Relaxed structures: SnGe7

Biaxial strain was applied to SnGe7 in the (001) plane. Positive strain is tensile. Indices refer to the conventional cell of the ordered crystal (Cm). On the cubic axes of the simpler crystal in which Ge and Sn aren't told apart, (001) is of the type {311}. The atoms and the rest of the lattice relaxed, so that the only stress is the imposed one.

SnGe7 (Cm), -2% biaxial strain in the (001) plane, relaxed in PBEsol (VASP):
{"group": "Cm", "cell": {"a": 13.286, "b": 4.005, "c": 7.178, "beta": 99.18}, "sites": [["Ge", "2a", 0.0022, 0, 0.0006], ["Ge", "2a", 0.1881, 0, 0.0624], ["Ge", "2a", 0.2511, 0.5, 0.2374], ["Ge", "2a", 0.2553, 0, 0.7686], ["Ge", "2a", 0.4363, 0.5, 0.306], ["Ge", "2a", 0.44, 0, 0.8164], ["Ge", "2a", 0.4894, 0, 0.4973], ["Sn", "2a", 0.1876, 0.5, 0.5614]]}

SnGe7 (Cm), -1% biaxial strain in the (001) plane, relaxed in PBEsol (VASP):
{"group": "Cm", "cell": {"a": 13.422, "b": 4.046, "c": 7.136, "beta": 99.57}, "sites": [["Ge", "2a", 0.0025, 0, 0.0004], ["Ge", "2a", 0.188, 0, 0.0626], ["Ge", "2a", 0.2513, 0.5, 0.2371], ["Ge", "2a", 0.2556, 0, 0.7678], ["Ge", "2a", 0.4359, 0.5, 0.3063], ["Ge", "2a", 0.4397, 0, 0.8169], ["Ge", "2a", 0.4898, 0, 0.497], ["Sn", "2a", 0.1873, 0.5, 0.5619]]}

SnGe7 (Cm), +1% biaxial strain in the (001) plane, relaxed in PBEsol (VASP):
{"group": "Cm", "cell": {"a": 13.693, "b": 4.128, "c": 7.056, "beta": 100.37}, "sites": [["Ge", "2a", 0.0097, 0.5, 0.5034], ["Ge", "2a", 0.0609, 0.5, 0.182], ["Ge", "2a", 0.0647, 0, 0.6931], ["Ge", "2a", 0.244, 0.5, 0.2336], ["Ge", "2a", 0.2483, 0, 0.7637], ["Ge", "2a", 0.3121, 0.5, 0.9371], ["Ge", "2a", 0.497, 0.5, 0.9999], ["Sn", "2a", 0.3133, 0, 0.4372]]}

SnGe7 (Cm), +2% biaxial strain in the (001) plane, relaxed in PBEsol (VASP):
{"group": "Cm", "cell": {"a": 13.829, "b": 4.169, "c": 7.02, "beta": 100.79}, "sites": [["Ge", "2a", 0.0032, 0, 0.9999], ["Ge", "2a", 0.1878, 0, 0.0631], ["Ge", "2a", 0.2519, 0.5, 0.2361], ["Ge", "2a", 0.2562, 0, 0.7658], ["Ge", "2a", 0.4351, 0.5, 0.3071], ["Ge", "2a", 0.4389, 0, 0.8185], ["Ge", "2a", 0.4905, 0, 0.4963], ["Sn", "2a", 0.1864, 0.5, 0.5633]]}

SnGe7 (Cm), +2% biaxial strain in the (001) plane, other dimensions held, relaxed in PBEsol (VASP):
{"group": "Cm", "cell": {"a": 13.829, "b": 4.169, "c": 7.1, "beta": 100.16}, "sites": [["Ge", "2a", 0.003, 0, 0], ["Ge", "2a", 0.1879, 0, 0.0628], ["Ge", "2a", 0.2518, 0.5, 0.2362], ["Ge", "2a", 0.256, 0, 0.7658], ["Ge", "2a", 0.4351, 0.5, 0.3073], ["Ge", "2a", 0.4389, 0, 0.8182], ["Ge", "2a", 0.4906, 0, 0.4965], ["Sn", "2a", 0.1867, 0.5, 0.5632]]}
